Relaxed structures: Pt3Al

Films of Pt3Al with (111) faces were cut to different thicknesses. Each has the bulk's composition, and bare surfaces. The in-plane lattice was held at the bulk's, and all atoms relaxed.

The (111) surface of Pt3Al (Pm-3m), 4.5 Å film, relaxed in PBEsol (Quantum ESPRESSO):
8
Lattice="5.4724 0 0 -2.7362 4.7393 0 0 0 15.2341" pbc="T T F"
Pt 0 1.55 6.511
Pt -1.394 3.964 6.511
Pt 1.394 3.964 6.511
Al 2.736 1.58 6.595
Al 0 0 8.639
Pt 2.736 0.03 8.723
Pt 1.394 2.355 8.723
Pt 4.079 2.355 8.723

The (111) surface of Pt3Al (Pm-3m), 6.7 Å film, relaxed in PBEsol (Quantum ESPRESSO):
12
Lattice="5.4724 0 0 -2.7362 4.7393 0 0 0 17.4682" pbc="T T F"
Pt 0 1.555 6.523
Al 2.736 1.58 6.535
Pt -1.389 3.962 6.523
Pt 1.389 3.962 6.523
Al 0 0 8.734
Pt 2.736 0 8.734
Pt -1.368 2.37 8.734
Pt 1.368 2.37 8.734
Pt 1.347 0.778 10.945
Pt 4.125 0.778 10.945
Al 0 3.16 10.933
Pt 2.736 3.184 10.945

The (111) surface of Pt3Al (Pm-3m), 8.9 Å film, relaxed in PBEsol (Quantum ESPRESSO):
16
Lattice="5.4724 0 0 -2.7362 4.7393 0 0 0 19.7023" pbc="T T F"
Pt 0 1.558 6.525
Al 2.736 1.58 6.536
Pt -1.387 3.96 6.525
Pt 1.387 3.96 6.525
Al 0 0 8.672
Pt -1.365 2.371 8.749
Pt 1.365 2.371 8.749
Pt 0 4.736 8.749
Pt 1.365 0.788 10.954
Pt 4.107 0.788 10.954
Al 0 3.16 11.03
Pt 2.736 3.163 10.954
Pt 0 1.601 13.177
Al 2.736 1.58 13.167
Pt -1.349 3.939 13.177
Pt 1.349 3.939 13.177
